Relaxed structures: TaNbSe3

A uniaxial stress strained TaNbSe3 along [010]. Positive strain is tensile. Indices refer to the conventional cell of the ordered crystal (P21/m). The atoms and the rest of the lattice relaxed, so that the only stress is the imposed one.

TaNbSe3 (P21/m), -3% uniaxial strain along [010], relaxed in PBE (GPAW):
{"group": "P2_1/m", "cell": {"a": 6.679, "b": 3.33, "c": 9.341, "beta": 103.93}, "sites": [["Nb", "2e", 0.3197, 0.75, 0.0019], ["Se", "2e", 0.0269, 0.25, 0.8407], ["Se", "2e", 0.2711, 0.25, 0.4828], ["Se", "2e", 0.4854, 0.25, 0.2052], ["Ta", "2e", 0.1128, 0.75, 0.6351]]}

TaNbSe3 (P21/m), -1.5% uniaxial strain along [010], relaxed in PBE (GPAW):
{"group": "P2_1/m", "cell": {"a": 6.667, "b": 3.382, "c": 9.301, "beta": 104.04}, "sites": [["Nb", "2e", 0.3203, 0.75, 0.002], ["Se", "2e", 0.0281, 0.25, 0.8408], ["Se", "2e", 0.271, 0.25, 0.4845], ["Se", "2e", 0.4829, 0.25, 0.205], ["Ta", "2e", 0.1132, 0.75, 0.6355]]}

TaNbSe3 (P21/m), +1.5% uniaxial strain along [010], relaxed in PBE (GPAW):
{"group": "P2_1/m", "cell": {"a": 6.63, "b": 3.485, "c": 9.226, "beta": 104.23}, "sites": [["Nb", "2e", 0.3226, 0.75, 0.0028], ["Se", "2e", 0.0311, 0.25, 0.8411], ["Se", "2e", 0.2706, 0.25, 0.4877], ["Se", "2e", 0.4775, 0.25, 0.2044], ["Ta", "2e", 0.115, 0.75, 0.6366]]}

TaNbSe3 (P21/m), +3% uniaxial strain along [010], relaxed in PBE (GPAW):
{"group": "P2_1/m", "cell": {"a": 6.613, "b": 3.536, "c": 9.189, "beta": 104.29}, "sites": [["Nb", "2e", 0.3227, 0.75, 0.0031], ["Se", "2e", 0.032, 0.25, 0.8412], ["Se", "2e", 0.2704, 0.25, 0.4894], ["Se", "2e", 0.4756, 0.25, 0.2038], ["Ta", "2e", 0.1157, 0.75, 0.637]]}

TaNbSe3 (P21/m), +3% uniaxial strain along [010], other dimensions held, relaxed in PBE (GPAW):
{"group": "P2_1/m", "cell": {"a": 6.651, "b": 3.536, "c": 9.263, "beta": 104.16}, "sites": [["Nb", "2e", 0.3243, 0.75, 0.0031], ["Se", "2e", 0.0347, 0.25, 0.8411], ["Se", "2e", 0.268, 0.25, 0.4889], ["Se", "2e", 0.4765, 0.25, 0.2032], ["Ta", "2e", 0.1159, 0.75, 0.637]]}
